Relaxed structures: TiMo3Se2Te6

One point defect at a time was put into TiMo3Se2Te6: Se vacancy (next to 3 Ti); Te vacancy (site 3 of 6). The perfect cell has 36 atoms. Its lattice was held, and the atoms relaxed.

TiMo3Se2Te6 (P3m1), relaxed in rVV10:
{"group": "P3m1", "cell": {"a": 3.581, "c": 27.708}, "sites": [["Mo", "1b", "1/3", "2/3", 0.1162], ["Mo", "1c", "2/3", "1/3", 0.3739], ["Mo", "1c", "2/3", "1/3", 0.8758], ["Se", "1c", "2/3", "1/3", 0.0587], ["Se", "1c", "2/3", "1/3", 0.6907], ["Te", "1b", "1/3", "2/3", 0.3079], ["Te", "1b", "1/3", "2/3", 0.4401], ["Te", "1b", "1/3", "2/3", 0.8096], ["Te", "1b", "1/3", "2/3", 0.9417], ["Te", "1c", "2/3", "1/3", 0.1829], ["Te", "1c", "2/3", "1/3", 0.5664], ["Ti", "1b", "1/3", "2/3", 0.6361]]}

A neutral Se vacancy (next to 3 Ti) in TiMo3Se2Te6 (P3m1), 36-atom cell, relaxed in r2SCAN+rVV10:
{"group": "P31m", "cell": {"a": 6.111, "c": 27.65}, "sites": [["Mo", "1a", 0, 0, 0.3693], ["Mo", "1a", 0, 0, 0.8748], ["Mo", "2b", "1/3", "2/3", 0.3699], ["Mo", "2b", "1/3", "2/3", 0.8744], ["Mo", "3c", 0, 0.6667, 0.1141], ["Se", "1a", 0, 0, 0.0573], ["Se", "2b", "1/3", "2/3", 0.0574], ["Se", "2b", "1/3", "2/3", 0.6983], ["Te", "1a", 0, 0, 0.1796], ["Te", "1a", 0, 0, 0.6445], ["Te", "2b", "1/3", "2/3", 0.1796], ["Te", "2b", "1/3", "2/3", 0.5579], ["Te", "3c", 0, 0.6659, 0.3047], ["Te", "3c", 0, 0.6662, 0.9395], ["Te", "3c", 0, 0.6677, 0.8096], ["Te", "3c", 0, 0.6683, 0.4347], ["Ti", "3c", 0, 0.4998, 0.6336]]}

A neutral Se vacancy (next to 3 Ti) in TiMo3Se2Te6 (P3m1), 36-atom cell, relaxed in rVV10:
{"group": "P31m", "cell": {"a": 6.203, "c": 27.708}, "sites": [["Mo", "1a", 0, 0, 0.3697], ["Mo", "1a", 0, 0, 0.8746], ["Mo", "2b", "1/3", "2/3", 0.3704], ["Mo", "2b", "1/3", "2/3", 0.8742], ["Mo", "3c", 0, 0.6667, 0.1139], ["Se", "1a", 0, 0, 0.0563], ["Se", "2b", "1/3", "2/3", 0.0563], ["Se", "2b", "1/3", "2/3", 0.6986], ["Te", "1a", 0, 0, 0.1804], ["Te", "1a", 0, 0, 0.6468], ["Te", "2b", "1/3", "2/3", 0.1804], ["Te", "2b", "1/3", "2/3", 0.5567], ["Te", "3c", 0, 0.6659, 0.3042], ["Te", "3c", 0, 0.6662, 0.9403], ["Te", "3c", 0, 0.668, 0.8084], ["Te", "3c", 0, 0.6686, 0.4362], ["Ti", "3c", 0, 0.4986, 0.6331]]}

A neutral Te vacancy (site 3 of 6) in TiMo3Se2Te6 (P3m1), 36-atom cell, relaxed in r2SCAN+rVV10:
{"group": "P31m", "cell": {"a": 6.111, "c": 27.65}, "sites": [["Mo", "1a", 0, 0, 0.1151], ["Mo", "2b", "1/3", "2/3", 0.1156], ["Mo", "3c", 0, 0.3333, 0.8753], ["Mo", "3c", 0, 0.382, 0.3735], ["Se", "3c", 0, 0.3339, 0.0587], ["Se", "3c", 0, 0.334, 0.6901], ["Te", "1a", 0, 0, 0.3233], ["Te", "1a", 0, 0, 0.8102], ["Te", "1a", 0, 0, 0.9403], ["Te", "2b", "1/3", "2/3", 0.3043], ["Te", "2b", "1/3", "2/3", 0.4423], ["Te", "2b", "1/3", "2/3", 0.8102], ["Te", "2b", "1/3", "2/3", 0.9402], ["Te", "3c", 0, 0.3317, 0.181], ["Te", "3c", 0, 0.332, 0.5674], ["Ti", "1a", 0, 0, 0.6364], ["Ti", "2b", "1/3", "2/3", 0.6356]]}

A neutral Te vacancy (site 3 of 6) in TiMo3Se2Te6 (P3m1), 36-atom cell, relaxed in rVV10:
{"group": "P31m", "cell": {"a": 6.203, "c": 27.708}, "sites": [["Mo", "1a", 0, 0, 0.1146], ["Mo", "2b", "1/3", "2/3", 0.1154], ["Mo", "3c", 0, 0.3333, 0.875], ["Mo", "3c", 0, 0.3964, 0.3736], ["Se", "3c", 0, 0.3341, 0.0575], ["Se", "3c", 0, 0.3343, 0.6908], ["Te", "1a", 0, 0, 0.3284], ["Te", "1a", 0, 0, 0.8089], ["Te", "1a", 0, 0, 0.9409], ["Te", "2b", "1/3", "2/3", 0.302], ["Te", "2b", "1/3", "2/3", 0.4444], ["Te", "2b", "1/3", "2/3", 0.8089], ["Te", "2b", "1/3", "2/3", 0.9409], ["Te", "3c", 0, 0.3312, 0.1817], ["Te", "3c", 0, 0.3313, 0.5666], ["Ti", "1a", 0, 0, 0.637], ["Ti", "2b", "1/3", "2/3", 0.6357]]}
